Relaxed structures: V3Co

In V3Co, one V atom in 24 was replaced by Zn or Ru. All runs used one cell of 32 atoms, in which the atoms and the lattice relaxed.

V3Co (Pm-3n), relaxed in r2SCAN+SOC:
{"group": "Pm-3n", "cell": {"a": 4.616}, "sites": [["Co", "2a", 0, 0, 0], ["V", "6d", 0, 0.25, 0.5]]}

Zn substituting for V in V3Co (Pm-3n), 1 in 24, relaxed in r2SCAN:
{"group": "I-4m2", "cell": {"a": 9.199, "c": 9.295}, "sites": [["Co", "8i", 0, 0.2483, 0.3738], ["Co", "8i", 0, 0.2494, 0.8787], ["V", "2a", 0, 0, 0], ["V", "2b", 0, 0, 0.5], ["V", "2c", 0, 0.5, 0.25], ["V", "4e", 0, 0, 0.2495], ["V", "4f", 0, 0.5, 0.0128], ["V", "16j", 0.1238, 0.2525, 0.6259], ["V", "16j", 0.1268, 0.2495, 0.1266], ["Zn", "2d", 0, 0.5, 0.75]]}

Zn substituting for V in V3Co (Pm-3n), 1 in 24, relaxed in PBEsol:
{"group": "I-4m2", "cell": {"a": 9.151, "c": 9.241}, "sites": [["Co", "8i", 0, 0.2482, 0.3739], ["Co", "8i", 0, 0.2491, 0.8785], ["V", "2a", 0, 0, 0], ["V", "2b", 0, 0, 0.5], ["V", "2c", 0, 0.5, 0.25], ["V", "4e", 0, 0, 0.2496], ["V", "4f", 0, 0.5, 0.0126], ["V", "16j", 0.1239, 0.2523, 0.6258], ["V", "16j", 0.1267, 0.2496, 0.1266], ["Zn", "2d", 0, 0.5, 0.75]]}

Zn substituting for V in V3Co (Pm-3n), 1 in 24, relaxed in r2SCAN+SOC:
{"group": "I-4m2", "cell": {"a": 9.199, "c": 9.294}, "sites": [["Co", "8i", 0, 0.2483, 0.3738], ["Co", "8i", 0, 0.2494, 0.8788], ["V", "2a", 0, 0, 0], ["V", "2b", 0, 0, 0.5], ["V", "2c", 0, 0.5, 0.25], ["V", "4e", 0, 0, 0.2494], ["V", "4f", 0, 0.5, 0.0128], ["V", "16j", 0.1238, 0.2524, 0.6259], ["V", "16j", 0.1268, 0.2495, 0.1266], ["Zn", "2d", 0, 0.5, 0.75]]}

Zn substituting for V in V3Co (Pm-3n), 1 in 24, relaxed in HSE06:
{"group": "I-4m2", "cell": {"a": 9.141, "c": 9.254}, "sites": [["Co", "8i", 0, 0.2481, 0.3733], ["Co", "8i", 0, 0.2493, 0.8797], ["V", "2a", 0, 0, 0], ["V", "2b", 0, 0, 0.5], ["V", "2c", 0, 0.5, 0.25], ["V", "4e", 0, 0, 0.2496], ["V", "4f", 0, 0.5, 0.0141], ["V", "16j", 0.1233, 0.2525, 0.6261], ["V", "16j", 0.1271, 0.2491, 0.1265], ["Zn", "2d", 0, 0.5, 0.75]]}

Ru substituting for V in V3Co (Pm-3n), 1 in 24, relaxed in r2SCAN:
{"group": "I-4m2", "cell": {"a": 9.227, "c": 9.252}, "sites": [["Co", "8i", 0, 0.2466, 0.8794], ["Co", "8i", 0, 0.2507, 0.3766], ["Ru", "2d", 0, 0.5, 0.75], ["V", "2a", 0, 0, 0], ["V", "2b", 0, 0, 0.5], ["V", "2c", 0, 0.5, 0.25], ["V", "4e", 0, 0, 0.2509], ["V", "4f", 0, 0.5, 0.0014], ["V", "16j", 0.1255, 0.2507, 0.1262], ["V", "16j", 0.1258, 0.2514, 0.6257]]}

Ru substituting for V in V3Co (Pm-3n), 1 in 24, relaxed in PBEsol:
{"group": "I-4m2", "cell": {"a": 9.175, "c": 9.207}, "sites": [["Co", "8i", 0, 0.2467, 0.8793], ["Co", "8i", 0, 0.2507, 0.3762], ["Ru", "2d", 0, 0.5, 0.75], ["V", "2a", 0, 0, 0], ["V", "2b", 0, 0, 0.5], ["V", "2c", 0, 0.5, 0.25], ["V", "4e", 0, 0, 0.2508], ["V", "4f", 0, 0.5, 0.0019], ["V", "16j", 0.1254, 0.2506, 0.1262], ["V", "16j", 0.1257, 0.2514, 0.6255]]}

Ru substituting for V in V3Co (Pm-3n), 1 in 24, relaxed in r2SCAN+SOC:
{"group": "I-4m2", "cell": {"a": 9.228, "c": 9.253}, "sites": [["Co", "8i", 0, 0.2467, 0.8793], ["Co", "8i", 0, 0.2508, 0.3764], ["Ru", "2d", 0, 0.5, 0.75], ["V", "2a", 0, 0, 0], ["V", "2b", 0, 0, 0.5], ["V", "2c", 0, 0.5, 0.25], ["V", "4e", 0, 0, 0.2511], ["V", "4f", 0, 0.5, 0.0013], ["V", "16j", 0.1254, 0.2507, 0.126], ["V", "16j", 0.1258, 0.2514, 0.6256]]}

Ru substituting for V in V3Co (Pm-3n), 1 in 24, relaxed in HSE06:
{"group": "I-4m2", "cell": {"a": 9.174, "c": 9.192}, "sites": [["Co", "8i", 0, 0.2465, 0.8802], ["Co", "8i", 0, 0.2511, 0.3771], ["Ru", "2d", 0, 0.5, 0.75], ["V", "2a", 0, 0, 0], ["V", "2b", 0, 0, 0.5], ["V", "2c", 0, 0.5, 0.25], ["V", "4e", 0, 0, 0.2512], ["V", "4f", 0, 0.5, 0.0026], ["V", "16j", 0.1256, 0.2505, 0.1262], ["V", "16j", 0.126, 0.2518, 0.6261]]}
